Relaxed structures: MnFe2Pd4Ni5

In MnFe2Pd4Ni5, every Ni atom was replaced by Co or Pt. Each began in the structure of MnFe2Pd4Ni5, and the atoms and the lattice relaxed within its symmetry.

MnFe2Pd4Ni5 (Pmm2), spin-polarized, relaxed in PBEsol (VASP):
{"group": "Pmm2", "cell": {"a": 3.67, "b": 3.69, "c": 10.87}, "sites": [["Fe", "1a", 0, 0, 0.3236], ["Fe", "1a", 0, 0, 0.6837], ["Mn", "1a", 0, 0, 0.9951], ["Ni", "1b", 0, 0.5, 0.8413], ["Ni", "1c", 0.5, 0, 0.1638], ["Ni", "1c", 0.5, 0, 0.8411], ["Ni", "1d", 0.5, 0.5, 0.3248], ["Ni", "1d", 0.5, 0.5, 0.9958], ["Pd", "1b", 0, 0.5, 0.1617], ["Pd", "1b", 0, 0.5, 0.4947], ["Pd", "1c", 0.5, 0, 0.4952], ["Pd", "1d", 0.5, 0.5, 0.6793]]}

MnFe2Pd4Pt5 (Pmm2), held on the lattice of MnFe2Pd4Ni5, spin-polarized, relaxed in PBEsol (VASP):
{"group": "Pmm2", "cell": {"a": 3.67, "b": 3.69, "c": 10.87}, "sites": [["Fe", "1a", 0, 0, 0.3359], ["Fe", "1a", 0, 0, 0.6639], ["Mn", "1a", 0, 0, 0.0002], ["Pd", "1b", 0, 0.5, 0.1692], ["Pd", "1b", 0, 0.5, 0.5011], ["Pd", "1c", 0.5, 0, 0.5009], ["Pd", "1d", 0.5, 0.5, 0.6632], ["Pt", "1b", 0, 0.5, 0.8294], ["Pt", "1c", 0.5, 0, 0.1694], ["Pt", "1c", 0.5, 0, 0.83], ["Pt", "1d", 0.5, 0.5, 0.0006], ["Pt", "1d", 0.5, 0.5, 0.3363]]}
